Relaxed structures: W2GeSi3

Films of W2GeSi3 with (010) faces were cut to different thicknesses. Each has the bulk's composition, and bare surfaces. Indices refer to the conventional cell of the ordered crystal (Amm2). On the tetragonal axes of the simpler crystal in which Si and Ge aren't told apart, (010) is of the type {110}. The in-plane lattice was held at the bulk's, and all atoms relaxed.

The (010) surface of W2GeSi3 (Amm2), 4.6 Å film, relaxed in PBEsol (VASP):
12
Lattice="7.9097 0 0 0 4.5686 0 0 0 15.2848" pbc="T T F"
Ge 1.379 0 6.094
Si 6.498 0 6.308
Si 2.707 2.284 6.537
W 7.877 2.284 6.528
Si 5.243 2.284 6.576
W 3.979 0 6.898
W 0.024 0 8.386
Si 1.288 2.284 8.709
Si 6.662 2.284 8.748
W 3.922 2.284 8.756
Si 2.544 0 8.977
Ge 5.334 0 9.191

The (010) surface of W2GeSi3 (Amm2), 6.9 Å film, relaxed in PBEsol (VASP):
18
Lattice="7.9097 0 0 0 4.5686 0 0 0 17.5696" pbc="T T F"
Ge 1.252 0 6.251
Si 6.607 0 6.474
Si 2.702 2.284 6.494
Si 5.238 2.284 6.493
W 3.961 0 6.647
W 7.88 2.284 6.665
W 0.042 0 8.785
Si 2.633 0 8.785
Ge 5.301 0 8.785
Si 1.313 2.284 8.785
W 3.952 2.284 8.785
Si 6.622 2.284 8.785
W 3.961 0 10.922
W 7.88 2.284 10.905
Si 6.607 0 11.096
Si 2.702 2.284 11.075
Si 5.238 2.284 11.077
Ge 1.252 0 11.319

The (010) surface of W2GeSi3 (Amm2), 9.1 Å film, relaxed in PBEsol (VASP):
24
Lattice="7.9097 0 0 0 4.5686 0 0 0 19.8543" pbc="T T F"
Ge 1.251 0 6.246
Si 6.591 0 6.46
Si 2.732 2.284 6.486
Si 5.231 2.284 6.51
W 3.971 0 6.636
W 7.864 2.284 6.631
Si 2.64 0 8.741
Si 1.317 2.284 8.742
W 0.021 0 8.77
Ge 5.289 0 8.801
W 3.939 2.284 8.844
Si 6.612 2.284 8.783
W 7.894 2.284 11.01
Ge 1.334 0 11.054
W 3.976 0 11.084
Si 6.594 0 11.114
Si 2.658 2.284 11.071
Si 5.272 2.284 11.112
W 0.017 0 13.218
W 3.909 2.284 13.223
Si 1.276 2.284 13.344
Si 2.636 0 13.394
Si 6.687 2.284 13.369
Ge 5.206 0 13.609
